Relaxed structures: TaMoN

In TaMoN, one Ta atom in 8 was replaced by V or Nb. All runs used one cell of 24 atoms, in which the atoms and the lattice relaxed.

TaMoN (P4/nmm), relaxed in HISS:
{"group": "P4/nmm", "origin": 2, "cell": {"a": 3.056, "c": 7.758}, "sites": [["Mo", "2c", 0.25, 0.25, 0.5963], ["N", "2c", 0.25, 0.25, 0.877], ["Ta", "2c", 0.25, 0.25, 0.1671]]}

TaMoN (P4/nmm), relaxed in HSE06:
{"group": "P4/nmm", "origin": 2, "cell": {"a": 3.066, "c": 7.773}, "sites": [["Mo", "2c", 0.25, 0.25, 0.5965], ["N", "2c", 0.25, 0.25, 0.8762], ["Ta", "2c", 0.25, 0.25, 0.1663]]}

V substituting for Ta in TaMoN (P4/nmm), 1 in 8, relaxed in r2SCAN:
{"group": "I4mm", "cell": {"a": 6.128, "c": 15.58}, "sites": [["Mo", "2a", 0, 0, 0.2989], ["Mo", "2a", 0, 0, 0.7978], ["Mo", "4b", 0, 0.5, 0.2978], ["Mo", "8c", 0.2482, 0.2482, 0.2005], ["N", "2a", 0, 0, 0.4391], ["N", "2a", 0, 0, 0.9389], ["N", "4b", 0, 0.5, 0.4382], ["N", "8c", 0.2481, 0.2481, 0.0621], ["Ta", "2a", 0, 0, 0.5836], ["Ta", "4b", 0, 0.5, 0.0825], ["Ta", "8c", 0.2481, 0.2481, 0.9178], ["V", "2a", 0, 0, 0.0827]]}

V substituting for Ta in TaMoN (P4/nmm), 1 in 8, relaxed in PBEsol:
{"group": "I4mm", "cell": {"a": 6.104, "c": 15.45}, "sites": [["Mo", "2a", 0, 0, 0.2991], ["Mo", "2a", 0, 0, 0.7979], ["Mo", "4b", 0, 0.5, 0.2979], ["Mo", "8c", 0.2481, 0.2481, 0.2005], ["N", "2a", 0, 0, 0.4384], ["N", "2a", 0, 0, 0.9386], ["N", "4b", 0, 0.5, 0.4375], ["N", "8c", 0.2465, 0.2465, 0.0628], ["Ta", "2a", 0, 0, 0.582], ["Ta", "4b", 0, 0.5, 0.0814], ["Ta", "8c", 0.2482, 0.2482, 0.919], ["V", "2a", 0, 0, 0.0809]]}

V substituting for Ta in TaMoN (P4/nmm), 1 in 8, relaxed in HISS:
{"group": "I4mm", "cell": {"a": 6.088, "c": 15.461}, "sites": [["Mo", "2a", 0, 0, 0.2987], ["Mo", "2a", 0, 0, 0.7974], ["Mo", "4b", 0, 0.5, 0.2972], ["Mo", "8c", 0.2479, 0.2479, 0.2007], ["N", "2a", 0, 0, 0.4393], ["N", "2a", 0, 0, 0.9387], ["N", "4b", 0, 0.5, 0.438], ["N", "8c", 0.2487, 0.2487, 0.0621], ["Ta", "2a", 0, 0, 0.5842], ["Ta", "4b", 0, 0.5, 0.0823], ["Ta", "8c", 0.2477, 0.2477, 0.9175], ["V", "2a", 0, 0, 0.0856]]}

V substituting for Ta in TaMoN (P4/nmm), 1 in 8, relaxed in HSE06:
{"group": "I4mm", "cell": {"a": 6.105, "c": 15.497}, "sites": [["Mo", "2a", 0, 0, 0.2987], ["Mo", "2a", 0, 0, 0.7976], ["Mo", "4b", 0, 0.5, 0.2974], ["Mo", "8c", 0.2481, 0.2481, 0.2007], ["N", "2a", 0, 0, 0.4388], ["N", "2a", 0, 0, 0.9387], ["N", "4b", 0, 0.5, 0.4377], ["N", "8c", 0.2479, 0.2479, 0.0624], ["Ta", "2a", 0, 0, 0.5836], ["Ta", "4b", 0, 0.5, 0.0821], ["Ta", "8c", 0.2479, 0.2479, 0.9179], ["V", "2a", 0, 0, 0.0842]]}

Nb substituting for Ta in TaMoN (P4/nmm), 1 in 8, relaxed in r2SCAN:
{"group": "I4mm", "cell": {"a": 6.157, "c": 15.628}, "sites": [["Mo", "2a", 0, 0, 0.2986], ["Mo", "2a", 0, 0, 0.7981], ["Mo", "4b", 0, 0.5, 0.2984], ["Mo", "8c", 0.2497, 0.2497, 0.2015], ["N", "2a", 0, 0, 0.4386], ["N", "2a", 0, 0, 0.9373], ["N", "4b", 0, 0.5, 0.4384], ["N", "8c", 0.2478, 0.2478, 0.5618], ["Nb", "2a", 0, 0, 0.0827], ["Ta", "2a", 0, 0, 0.5838], ["Ta", "4b", 0, 0.5, 0.0831], ["Ta", "8c", 0.25, 0.25, 0.4169]]}

Nb substituting for Ta in TaMoN (P4/nmm), 1 in 8, relaxed in PBEsol:
{"group": "I4mm", "cell": {"a": 6.134, "c": 15.49}, "sites": [["Mo", "2a", 0, 0, 0.2987], ["Mo", "2a", 0, 0, 0.7981], ["Mo", "4b", 0, 0.5, 0.2984], ["Mo", "8c", 0.2496, 0.2496, 0.2014], ["N", "2a", 0, 0, 0.438], ["N", "2a", 0, 0, 0.9366], ["N", "4b", 0, 0.5, 0.4376], ["N", "8c", 0.2484, 0.2484, 0.5626], ["Nb", "2a", 0, 0, 0.0814], ["Ta", "2a", 0, 0, 0.5825], ["Ta", "4b", 0, 0.5, 0.0819], ["Ta", "8c", 0.2499, 0.2499, 0.9182]]}

Nb substituting for Ta in TaMoN (P4/nmm), 1 in 8, relaxed in HISS:
{"group": "I4mm", "cell": {"a": 6.115, "c": 15.51}, "sites": [["Mo", "2a", 0, 0, 0.2983], ["Mo", "2a", 0, 0, 0.7978], ["Mo", "4b", 0, 0.5, 0.2981], ["Mo", "8c", 0.2497, 0.2497, 0.2017], ["N", "2a", 0, 0, 0.4387], ["N", "2a", 0, 0, 0.9376], ["N", "4b", 0, 0.5, 0.4384], ["N", "8c", 0.248, 0.248, 0.5618], ["Nb", "2a", 0, 0, 0.0832], ["Ta", "2a", 0, 0, 0.5841], ["Ta", "4b", 0, 0.5, 0.0833], ["Ta", "8c", 0.2499, 0.2499, 0.9167]]}

Nb substituting for Ta in TaMoN (P4/nmm), 1 in 8, relaxed in HSE06:
{"group": "I4mm", "cell": {"a": 6.134, "c": 15.541}, "sites": [["Mo", "2a", 0, 0, 0.2983], ["Mo", "2a", 0, 0, 0.798], ["Mo", "4b", 0, 0.5, 0.2981], ["Mo", "8c", 0.2497, 0.2497, 0.2017], ["N", "2a", 0, 0, 0.4383], ["N", "2a", 0, 0, 0.9372], ["N", "4b", 0, 0.5, 0.438], ["N", "8c", 0.2482, 0.2482, 0.5622], ["Nb", "2a", 0, 0, 0.0828], ["Ta", "2a", 0, 0, 0.5836], ["Ta", "4b", 0, 0.5, 0.083], ["Ta", "8c", 0.2499, 0.2499, 0.9171]]}
